Computed properties of PdAuSn4 (P4/mmm)

The starting structure is a calculated one from the Alexandria database (agm005814455).

Method
We optimised the atoms and lattice with plane-wave r2SCAN in our DFT code, keeping the symmetry. For comparison we relaxed it with the hybrid HSE06 (our DFT code).

Computing times, on virtual CPUs of a shared AMD EPYC server
Method | k-points | One run
r2SCAN (our DFT code) | 9×9×6 | 56 s on 1 CPU
OFR2 (VASP) | 9×9×6 | not given
SCAN (VASP) | 9×9×6 | not given
HISS (our DFT code) | 7×7×5 | 66 s on 4 CPUs
HSE06 (our DFT code) | 7×7×5 | 61 s on 4 CPUs
One run is the wall time to compute the 6-atom cell from scratch, at fixed geometry with those k-points, plus any analysis of its bands, orbitals and charges, which differs between methods.

The plasma energy is the unscreened one, from the bands' slopes on the Fermi surface, which was sampled on a fine grid of its own, and not on the k-mesh. It is not the plasmon's energy, which is shifted by transitions between bands. Among metals that have been measured, Drude fits to optical data mostly come within 10% of such values for simple and noble metals. They are up to about 40% lower for transition metals and their compounds, and lower still for strongly correlated ones. The mean over directions is a root mean square. Spin-orbit coupling can matter with Au: in tests on metals with 5d elements, it lowered the plasma energy by 5% typically and 17% at most. The resistivity is only the part that phonons cause in a perfect, ordered crystal, by the Boltzmann equation with harmonic phonons and no thermal expansion. In tests, half of 74 compounds measured 1.1 to 2 times r2SCAN's value, or 1.2 to 2.1 times PBEsol's, in part from their defects. A quarter measured more, carbides often several times as much, and a few about a third less than was computed. Spin-orbit coupling is left out, and can matter with Au: in tests with Ta, W, Re, Ir and Pt, leaving it out put the resistivity 4 to 36% low. The mean over directions is the inverse of the mean conductivity, and is near a polycrystal's value. HSE06 tends to make a metal's bands too wide and its moments too large, so a GGA is often nearer to measurement.

Structure
The crystal is tetragonal (P4/mmm). Its primitive cell in extended XYZ format, in Å:
6
Lattice="4.6484 0 0 0 4.6484 0 0 0 6.6466" pbc="T T T"
Pd 0 0 0
Sn 0 2.324 1.605
Sn 0 2.324 5.042
Sn 2.324 0 1.605
Sn 2.324 0 5.042
Au 2.324 2.324 3.323

Properties
Property | Method and value
Formation energy (eV/atom) | r2SCAN gives −0.187, HSE06 gives −0.247
Volume per atom (Å³) | r2SCAN gives 23.94, HSE06 gives 23.93
Resistivity from phonons at 300 K (mean over directions), in μΩ cm | r2SCAN gives 16.6
Drude plasma energy (mean over directions), in eV | r2SCAN gives 6.88

It has no band gap in r2SCAN. It has none in HISS or HSE06 either.

Stability
At 0 K, r2SCAN finds no imaginary vibration in a supercell of 108 atoms, though the machine-learned potential SevenNet-l3i5 finds almost no stiffness against one strain.